Relaxed structures: Mg3Zn3TeSe5

The amount of Sb in Mg3Zn3TeSe5 was varied, by putting it in place of one Se atom (next to 1 Mg and 3 Zn) in cells of 36 and 12 atoms. In each cell the atoms and the lattice relaxed.

Mg3Zn3TeSe5 (P31m), relaxed in r2SCAN (VASP):
{"group": "P31m", "cell": {"a": 7.202, "c": 6.798}, "sites": [["Mg", "1a", 0, 0, 0.032], ["Mg", "2b", "1/3", "2/3", 0.9961], ["Se", "2b", "1/3", "2/3", 0.6146], ["Se", "3c", 0, 0.3406, 0.1317], ["Te", "1a", 0, 0, 0.6199], ["Zn", "3c", 0, 0.3497, 0.4938]]}

Sb substituting for Se (next to 1 Mg and 3 Zn) in Mg3Zn3TeSe5 (P31m), 6.67% Sb, relaxed in r2SCAN (VASP):
{"group": "R3", "cell": {"a": 12.485, "c": 20.63}, "sites": [["Mg", "3a", 0, 0, 0.2203], ["Mg", "3a", 0, 0, 0.5658], ["Mg", "3a", 0, 0, 0.888], ["Mg", "9b", 0, 0.6682, 0.5651], ["Mg", "9b", 0.0008, 0.3312, 0.5532], ["Sb", "3a", 0, 0, 0.4321], ["Se", "3a", 0, 0, 0.0932], ["Se", "3a", 0, 0, 0.7617], ["Se", "9b", 0.003, 0.3343, 0.7603], ["Se", "9b", 0.2177, 0.4429, 0.2702], ["Se", "9b", 0.2179, 0.4441, 0.9291], ["Se", "9b", 0.22, 0.4465, 0.5996], ["Te", "9b", 0.0027, 0.6688, 0.0955], ["Zn", "9b", 0.2114, 0.4464, 0.048], ["Zn", "9b", 0.2168, 0.1019, 0.0529], ["Zn", "9b", 0.2169, 0.4486, 0.389]]}

Sb substituting for Se (next to 1 Mg and 3 Zn) in Mg3Zn3TeSe5 (P31m), 6.67% Sb, relaxed in PBEsol (VASP):
{"group": "R3", "cell": {"a": 12.436, "c": 20.582}, "sites": [["Mg", "3a", 0, 0, 0.2328], ["Mg", "3a", 0, 0, 0.5539], ["Mg", "3a", 0, 0, 0.8868], ["Mg", "9b", 0, 0.6681, 0.2317], ["Mg", "9b", 0.0008, 0.331, 0.2193], ["Sb", "3a", 0, 0, 0.0991], ["Se", "3a", 0, 0, 0.4275], ["Se", "3a", 0, 0, 0.7594], ["Se", "9b", 0.0032, 0.335, 0.4264], ["Se", "9b", 0.2174, 0.4425, 0.9375], ["Se", "9b", 0.2177, 0.4441, 0.5965], ["Se", "9b", 0.22, 0.4467, 0.2667], ["Te", "9b", 0.0026, 0.6687, 0.7619], ["Zn", "9b", 0.2123, 0.4464, 0.715], ["Zn", "9b", 0.2162, 0.448, 0.0559], ["Zn", "9b", 0.2167, 0.102, 0.7193]]}

Sb substituting for Se (next to 1 Mg and 3 Zn) in Mg3Zn3TeSe5 (P31m), 20% Sb, spin-polarized, relaxed in r2SCAN (VASP):
12
Lattice="7.0216 0 0 0 -7.2277 0 0 3.6139 -6.2594" pbc="T T T"
Se 0.935 -1.138 -6.239
Mg 0.16 -2.409 -4.173
Te 4.345 -2.409 -4.173
Zn 3.385 2.308 -4.226
Se 0.935 2.394 -4.241
Mg 0.215 1.205 -2.086
Sb 4.437 1.205 -2.086
Se 0.935 -1.255 -2.039
Zn 3.385 -1.199 -1.972
Zn 3.385 -4.722 -0.062
Se 4.303 -2.409 0
Mg 6.93 -2.409 0

Sb substituting for Se (next to 1 Mg and 3 Zn) in Mg3Zn3TeSe5 (P31m), 20% Sb, spin-polarized, relaxed in PBEsol (VASP):
12
Lattice="7.0085 0 0 0 -7.1905 0 0 3.5952 -6.2271" pbc="T T T"
Se 0.946 -1.129 -6.205
Mg 0.146 -2.397 -4.151
Te 4.325 -2.397 -4.151
Zn 3.382 2.298 -4.198
Se 0.946 2.381 -4.223
Mg 0.218 1.198 -2.076
Sb 4.431 1.198 -2.076
Se 0.946 -1.253 -2.027
Zn 3.382 -1.189 -1.966
Zn 3.382 -4.704 -0.063
Se 4.283 -2.397 0
Mg 6.903 -2.397 0
